Computed properties of Mg3ZnSe2Te2 (Pmm2)

Mg3ZnSe2Te2 was modelled from Hg3ZnSe2Te2 (Pmm2; itself made from HgTe by substitution) by replacing Hg by Mg.

How was it computed?
The geometry is from r2SCAN (our DFT code, 500 eV cutoff) under symmetry constraints. Single-point runs followed with the hybrid HSE06 (VASP). Values from PBEsol (our DFT code) follow a separate relaxation.

Computing times, on virtual CPUs of a shared AMD EPYC server
Method | k-points | One run
r2SCAN (our DFT code) | 9×4×6 | 2.9 min on 1 CPU
PBEsol (our DFT code) | 9×4×6 | 1.8 min on 1 CPU
MS-B86bl (VASP) | 9×4×6 | not given
r2SCAN+SOC (our DFT code) | 9×4×6 | 2.9 min on 6 CPUs
HSE06 (VASP) | 5×3×4 | not given
One run is the wall time to compute the 8-atom cell from scratch, at fixed geometry with those k-points, plus any analysis of its bands, orbitals and charges, which differs between methods.

Spin-orbit coupling is left out of the properties listed below, though the crystal holds Te.

Where are the atoms?
The crystal is orthorhombic (Pmm2). Its primitive cell in extended XYZ format, in Å:
8
Lattice="4.3167 0 0 0 8.7128 0 0 0 6.1187" pbc="T T T"
Zn 0 0 6.046
Se 2.158 4.356 4.53
Se 2.158 0 4.699
Te 0 6.59 1.476
Te 0 2.123 1.476
Mg 0 4.356 5.96
Mg 2.158 6.59 3.203
Mg 2.158 2.123 3.203

Mg has 2 Se at 2.59 to 2.60 and 2 Te at 2.76 to 2.77 Å; Zn has 2 Se at 2.54 and 2 Te at 2.63 Å.

What does the calculation predict?
Property | Method and value
Band gap (eV) | r2SCAN gives 2.14, HSE06 gives 2.47, PBEsol gives 1.50
Formation energy (eV/atom) | r2SCAN gives −1.091, PBEsol gives −0.868
Volume per atom (Å³) | r2SCAN gives 28.77, PBEsol gives 28.41
Bulk modulus (GPa) | r2SCAN gives 46, PBEsol gives 44
Harmonic-mean electron mass (m_e) | r2SCAN gives 0.211, PBEsol gives 0.168
Shear modulus (GPa) | r2SCAN gives 17, PBEsol gives 15

In r2SCAN the gap is direct; the valence edge is mainly Te p and Se p.

What is known of its stability?
At 0 K, PBEsol finds no imaginary vibration at the zone centre.